Relaxed structures: SnSSe

In SnSSe, one S atom in 9 was replaced by P, As or Br. All runs used one cell of 27 atoms, in which the atoms and the lattice relaxed.

P substituting for S in SnSSe (P3m1), 1 in 9, relaxed in r2SCAN+D3(BJ):
{"group": "R3m", "cell": {"a": 11.302, "c": 17.623}, "sites": [["P", "3a", 0, 0, 0.979], ["S", "3a", 0, 0, 0.3036], ["S", "3a", 0, 0, 0.6379], ["S", "18c", 0.0055, 0.3343, 0.3061], ["Se", "9b", 0.2207, 0.4414, 0.8013], ["Se", "9b", 0.2211, 0.1106, 0.8033], ["Se", "9b", 0.2217, 0.1108, 0.4669], ["Sn", "9b", 0.1105, 0.5552, 0.8896], ["Sn", "9b", 0.1105, 0.221, 0.8965], ["Sn", "9b", 0.111, 0.2219, 0.5567]]}

As substituting for S in SnSSe (P3m1), 1 in 9, relaxed in r2SCAN+D3(BJ):
{"group": "R3m", "cell": {"a": 11.33, "c": 17.624}, "sites": [["As", "3a", 0, 0, 0.9859], ["S", "3a", 0, 0, 0.3026], ["S", "3a", 0, 0, 0.6372], ["S", "18c", 0.007, 0.3345, 0.3057], ["Se", "9b", 0.2205, 0.1102, 0.8039], ["Se", "9b", 0.2206, 0.4412, 0.801], ["Se", "9b", 0.2217, 0.1108, 0.4663], ["Sn", "9b", 0.11, 0.555, 0.8893], ["Sn", "9b", 0.1103, 0.5552, 0.5634], ["Sn", "9b", 0.1109, 0.2217, 0.5562]]}

Br substituting for S in SnSSe (P3m1), 1 in 9, relaxed in r2SCAN+D3(BJ):
{"group": "R3m", "cell": {"a": 11.289, "c": 18.606}, "sites": [["Br", "3a", 0, 0, 0.9819], ["S", "3a", 0, 0, 0.3011], ["S", "3a", 0, 0, 0.6373], ["S", "18c", 0.0017, 0.335, 0.9692], ["Se", "9b", 0.2181, 0.1091, 0.1362], ["Se", "9b", 0.2199, 0.1099, 0.8081], ["Se", "9b", 0.2218, 0.1109, 0.4727], ["Sn", "9b", 0.0975, 0.5488, 0.5543], ["Sn", "9b", 0.1105, 0.221, 0.559], ["Sn", "9b", 0.1105, 0.5552, 0.8911]]}

Br substituting for S in SnSSe (P3m1), 1 in 9, relaxed in PBE+D3(BJ):
{"group": "R3m", "cell": {"a": 11.323, "c": 17.927}, "sites": [["Br", "3a", 0, 0, 0.9846], ["S", "3a", 0, 0, 0.3063], ["S", "3a", 0, 0, 0.6414], ["S", "18c", 0.001, 0.3339, 0.9736], ["Se", "9b", 0.2174, 0.1087, 0.1325], ["Se", "9b", 0.2211, 0.1106, 0.8028], ["Se", "9b", 0.2222, 0.1111, 0.4686], ["Sn", "9b", 0.0981, 0.5491, 0.5535], ["Sn", "9b", 0.1103, 0.5552, 0.8922], ["Sn", "9b", 0.1105, 0.221, 0.5591]]}
